Relaxed structures: SrLa3Te4

In SrLa3Te4, every Sr atom was replaced by Ca, Ba or Pb. Each began in the structure of SrLa3Te4, and the atoms and the lattice relaxed within its symmetry.

SrLa3Te4 (Cmmm), relaxed in PBEsol (VASP):
{"group": "Cmmm", "cell": {"a": 9.122, "b": 12.857, "c": 4.532}, "sites": [["La", "2b", 0, 0.5, 0], ["La", "4f", 0.25, 0.25, 0.5], ["Sr", "2a", 0, 0, 0], ["Te", "4h", 0.2482, 0.5, 0.5], ["Te", "4i", 0, 0.2506, 0]]}

CaLa3Te4 (Cmmm), relaxed in PBEsol (VASP):
{"group": "Cmmm", "cell": {"a": 9.035, "b": 12.728, "c": 4.483}, "sites": [["Ca", "2a", 0, 0, 0], ["La", "2b", 0, 0.5, 0], ["La", "4f", 0.25, 0.25, 0.5], ["Te", "4h", 0.2427, 0, 0.5], ["Te", "4i", 0, 0.246, 0]]}

PbLa3Te4 (Cmmm), unstable to distortion according to a learned potential, relaxed in PBEsol (VASP):
{"group": "Cmmm", "cell": {"a": 9.144, "b": 12.829, "c": 4.497}, "sites": [["La", "2b", 0, 0.5, 0], ["La", "4f", 0.25, 0.25, 0.5], ["Pb", "2a", 0, 0, 0], ["Te", "4h", 0.2469, 0, 0.5], ["Te", "4i", 0, 0.2476, 0]]}

CaLa3Te4 (Cmmm), held on the lattice of SrLa3Te4, relaxed in r2SCAN (VASP):
{"group": "Cmmm", "cell": {"a": 9.263, "b": 13.061, "c": 4.605}, "sites": [["Ca", "2a", 0, 0, 0], ["La", "2b", 0, 0.5, 0], ["La", "4f", 0.25, 0.25, 0.5], ["Te", "4h", 0.2435, 0, 0.5], ["Te", "4i", 0, 0.2464, 0]]}

CaLa3Te4 (Cmmm), held on the lattice of SrLa3Te4, relaxed in PBEsol (VASP):
{"group": "Cmmm", "cell": {"a": 9.121, "b": 12.857, "c": 4.532}, "sites": [["Ca", "2a", 0, 0, 0], ["La", "2b", 0, 0.5, 0], ["La", "4f", 0.25, 0.25, 0.5], ["Te", "4h", 0.2436, 0, 0.5], ["Te", "4i", 0, 0.2464, 0]]}
